Computed properties of ZrPdAg2 (I4/mmm)

This crystal was built from ZrRhAg2 (I4/mmm) by replacing Rh by Pd.

Method
Structure relaxed by r2SCAN in our DFT code. Relaxed separately: the hybrid HSE06 (our DFT code).

Computing times, on virtual CPUs of a shared AMD EPYC server
Method | k-points | One run
r2SCAN (our DFT code) | 10×10×10 | 30 s on 1 CPU
MS2 (GPAW) | 10×10×10 | not given
HSE06 (our DFT code) | 8×8×8 | 30 s on 4 CPUs
One run is the wall time to compute the 4-atom cell from scratch, at fixed geometry with those k-points, plus any analysis of its bands, orbitals and charges, which differs between methods.

The plasma energy is the unscreened one, from the bands' slopes on the Fermi surface, which was sampled on a fine grid of its own, and not on the k-mesh. It is not the plasmon's energy, which is shifted by transitions between bands. Among metals that have been measured, Drude fits to optical data mostly come within 10% of such values for simple and noble metals. They are up to about 40% lower for transition metals and their compounds, and lower still for strongly correlated ones. The mean over directions is a root mean square, and can be far from the value in any one direction: here the values in the basal plane and along c differ by a factor of up to 2.1. The resistivity is only the part that phonons cause in a perfect, ordered crystal, by the Boltzmann equation with harmonic phonons and no thermal expansion. In tests, half of 74 compounds measured 1.1 to 2 times r2SCAN's value, or 1.2 to 2.1 times PBEsol's, in part from their defects. A quarter measured more, carbides often several times as much, and a few about a third less than was computed. The mean over directions is the inverse of the mean conductivity, and is near a polycrystal's value. HSE06 tends to make a metal's bands too wide and its moments too large, so a GGA is often nearer to measurement.

Structure
data_ZrPdAg2
_symmetry_space_group_name_H-M 'I4/mmm'
_symmetry_Int_Tables_number 139
_cell_length_a 4.019
_cell_length_b 4.019
_cell_length_c 8.669
_cell_angle_alpha 90
_cell_angle_beta 90
_cell_angle_gamma 90
loop_
_atom_site_label
_atom_site_fract_x
_atom_site_fract_y
_atom_site_fract_z
Zr1 0 0 0
Pd1 0 0 0.5
Ag1 0 0.5 0.25

Properties
Method | Formation energy (eV/atom) | Volume per atom (Å³) | Resistivity from phonons at 300 K (mean over directions), in μΩ cm | Drude plasma energy (mean over directions), in eV
r2SCAN | −0.253 | 17.51 | 52.0 | 3.93
HSE06 | −0.290 | 17.58 | n/a | n/a

It has no band gap in r2SCAN. It has none in HSE06 either.

Stability
At 0 K, r2SCAN finds no imaginary vibration in a supercell of 256 atoms.